Relaxed structures: AgIn5

In AgIn5, every Ag atom was replaced by Cd or Au. Each began in the structure of AgIn5, and the atoms and the lattice relaxed within its symmetry.

AgIn5 (P4/mmm), relaxed in vdW-DF3-opt2 (Quantum ESPRESSO):
{"group": "P4/mmm", "cell": {"a": 3.296, "c": 13.592}, "sites": [["Ag", "1a", 0, 0, 0], ["In", "1d", 0.5, 0.5, 0.5], ["In", "2g", 0, 0, 0.3202], ["In", "2h", 0.5, 0.5, 0.1403]]}

AgIn5 (P4/mmm), relaxed in HSE06 (our DFT code):
{"group": "P4/mmm", "cell": {"a": 3.27, "c": 13.925}, "sites": [["Ag", "1a", 0, 0, 0], ["In", "1d", 0.5, 0.5, 0.5], ["In", "2g", 0, 0, 0.3196], ["In", "2h", 0.5, 0.5, 0.1405]]}

AgIn5 (P4/mmm), relaxed in LDA (CP2K):
{"group": "P4/mmm", "cell": {"a": 3.226, "c": 13.262}, "sites": [["Ag", "1a", 0, 0, 0], ["In", "1d", 0.5, 0.5, 0.5], ["In", "2g", 0, 0, 0.3212], ["In", "2h", 0.5, 0.5, 0.1415]]}

CdIn5 (P4/mmm), relaxed in PBEsol (our DFT code):
{"group": "P4/mmm", "cell": {"a": 3.338, "c": 13.345}, "sites": [["Cd", "1a", 0, 0, 0], ["In", "1d", 0.5, 0.5, 0.5], ["In", "2g", 0, 0, 0.328], ["In", "2h", 0.5, 0.5, 0.1576]]}

CdIn5 (P4/mmm), relaxed in vdW-DF3-opt2 (Quantum ESPRESSO):
{"group": "P4/mmm", "cell": {"a": 3.385, "c": 13.489}, "sites": [["Cd", "1a", 0, 0, 0], ["In", "1d", 0.5, 0.5, 0.5], ["In", "2g", 0, 0, 0.3281], ["In", "2h", 0.5, 0.5, 0.1573]]}

CdIn5 (P4/mmm), relaxed in HSE06 (our DFT code):
{"group": "P4/mmm", "cell": {"a": 3.408, "c": 13.457}, "sites": [["Cd", "1a", 0, 0, 0], ["In", "1d", 0.5, 0.5, 0.5], ["In", "2g", 0, 0, 0.3303], ["In", "2h", 0.5, 0.5, 0.1599]]}

CdIn5 (P4/mmm), relaxed in LDA (CP2K):
{"group": "P4/mmm", "cell": {"a": 3.305, "c": 13.225}, "sites": [["Cd", "1a", 0, 0, 0], ["In", "1d", 0.5, 0.5, 0.5], ["In", "2g", 0, 0, 0.3284], ["In", "2h", 0.5, 0.5, 0.1577]]}

AuIn5 (P4/mmm), relaxed in r2SCAN (our DFT code):
{"group": "P4/mmm", "cell": {"a": 3.32, "c": 13.293}, "sites": [["Au", "1a", 0, 0, 0], ["In", "1d", 0.5, 0.5, 0.5], ["In", "2g", 0, 0, 0.3219], ["In", "2h", 0.5, 0.5, 0.138]]}

AuIn5 (P4/mmm), relaxed in PBEsol (our DFT code):
{"group": "P4/mmm", "cell": {"a": 3.296, "c": 13.121}, "sites": [["Au", "1a", 0, 0, 0], ["In", "1d", 0.5, 0.5, 0.5], ["In", "2g", 0, 0, 0.3212], ["In", "2h", 0.5, 0.5, 0.1383]]}

AuIn5 (P4/mmm), relaxed in HSE06 (our DFT code):
{"group": "P4/mmm", "cell": {"a": 3.293, "c": 13.734}, "sites": [["Au", "1a", 0, 0, 0], ["In", "1d", 0.5, 0.5, 0.5], ["In", "2g", 0, 0, 0.3201], ["In", "2h", 0.5, 0.5, 0.1362]]}
